Relaxed structures: Mn2FeCo

The outermost plane of Mn on both faces of a (11-20) film of Mn2FeCo was replaced by Ti, Cr or Ni. The film has 24 atoms in its cell. They relaxed, at the in-plane lattice that an earlier step gave it.

A (11-20) film of Mn2FeCo, about 7 Å thick, spin-polarized, relaxed in PBEsol (doubtful):
24
Lattice="8.0837 0.0005 0 -0.7288 4.1399 0 0 0 19.0678" pbc="T T F"
Mn 7.642 2.147 6.244
Fe 4.111 0.028 6.485
Mn 1.783 0.91 6.576
Co 5.495 3.13 6.611
Mn 1.518 3.044 7.591
Mn 8.05 0.056 7.714
Co 5.894 1.045 7.655
Fe 3.682 2.074 7.723
Mn -0.343 2.11 8.83
Co 5.509 3.109 8.945
Fe 3.307 4.125 8.898
Mn 1.887 0.995 8.953
Co 5.873 1.039 10.123
Mn 1.523 3.065 10.115
Mn 0.021 0.04 10.237
Fe 3.671 2.056 10.169
Fe 4.046 0.004 11.345
Mn 7.686 2.126 11.354
Co 5.53 3.115 11.413
Mn 1.882 0.974 11.477
Co 5.86 1.061 12.456
Mn 1.418 2.98 12.492
Fe 3.747 2.098 12.582
Mn 8.006 0.077 12.823

A (11-20) film of Mn2FeCo, about 7 Å thick, with Ti for the outermost Mn, spin-polarized, relaxed in PBEsol (doubtful):
24
Lattice="8.0837 0.0005 0 -0.7288 4.1399 0 0 0 19.5785" pbc="T T F"
Ti 7.499 2.028 6.455
Fe 4.102 0.008 6.745
Mn 1.781 1.111 6.787
Co 5.524 3.133 6.866
Co 5.91 1.04 7.924
Mn 1.492 3.147 7.898
Fe 3.712 2.072 7.977
Mn 7.356 4.073 8.002
Mn -0.308 2.04 9.104
Mn 1.876 1.039 9.246
Co 5.541 3.104 9.212
Fe 3.322 4.116 9.172
Mn 1.512 3.109 10.332
Co 5.905 1.034 10.366
Fe 3.687 2.046 10.406
Mn -0.672 4.11 10.474
Fe 4.077 0.002 11.602
Mn 7.721 2.003 11.577
Mn 1.856 1.077 11.681
Co 5.545 3.11 11.655
Co 5.888 1.063 12.713
Fe 3.738 2.078 12.833
Mn 1.416 3.181 12.791
Ti 7.134 4.098 13.124

A (11-20) film of Mn2FeCo, about 7 Å thick, with Cr for the outermost Mn, spin-polarized, relaxed in PBEsol (doubtful):
24
Lattice="8.0837 0.0005 0 -0.7288 4.1399 0 0 0 19.5785" pbc="T T F"
Mn 1.767 1.061 6.667
Co 5.501 3.098 6.842
Fe 3.325 4.092 6.774
Cr -0.364 2.178 6.865
Co 5.89 1.031 7.897
Mn 7.321 4.122 7.928
Fe 3.688 2.063 7.952
Mn 1.507 3.103 8.012
Mn 1.844 1.017 9.142
Mn -0.338 2.037 9.176
Co 5.526 3.114 9.18
Fe 3.326 4.136 9.217
Co 5.89 1.044 10.398
Fe 3.691 2.066 10.362
Mn 1.479 3.087 10.436
Mn -0.702 4.107 10.403
Mn 1.872 1.033 11.566
Fe 3.324 4.133 11.626
Mn 7.685 2.052 11.65
Co 5.525 3.101 11.682
Cr 0.001 0.108 12.713
Co 5.866 1.028 12.737
Fe 3.69 2.022 12.805
Mn 1.402 3.131 12.912

A (11-20) film of Mn2FeCo, about 7 Å thick, with Ni for the outermost Mn, spin-polarized, relaxed in PBEsol (doubtful):
24
Lattice="8.0837 0.0005 0 -0.7288 4.1399 0 0 0 19.5785" pbc="T T F"
Mn 1.76 0.986 6.715
Ni 7.691 2.128 6.725
Fe 3.387 4.138 6.747
Co 5.51 3.095 6.854
Co 5.882 1.032 7.902
Mn 1.509 3.074 7.892
Mn 8.041 0.046 8.009
Fe 3.684 2.073 7.983
Mn -0.327 2.105 9.093
Mn 1.885 1.001 9.216
Co 5.493 3.11 9.197
Fe 3.291 4.124 9.17
Co 5.857 1.04 10.381
Fe 3.656 2.055 10.408
Mn 1.52 3.071 10.362
Mn 0.037 0.035 10.486
Fe 4.048 0.003 11.596
Mn 7.677 2.116 11.569
Mn 1.873 1.004 11.687
Co 5.518 3.102 11.677
Co 5.874 1.025 12.725
Fe 3.752 2.068 12.831
Ni 8.055 0.058 12.854
Mn 1.396 3.056 12.864
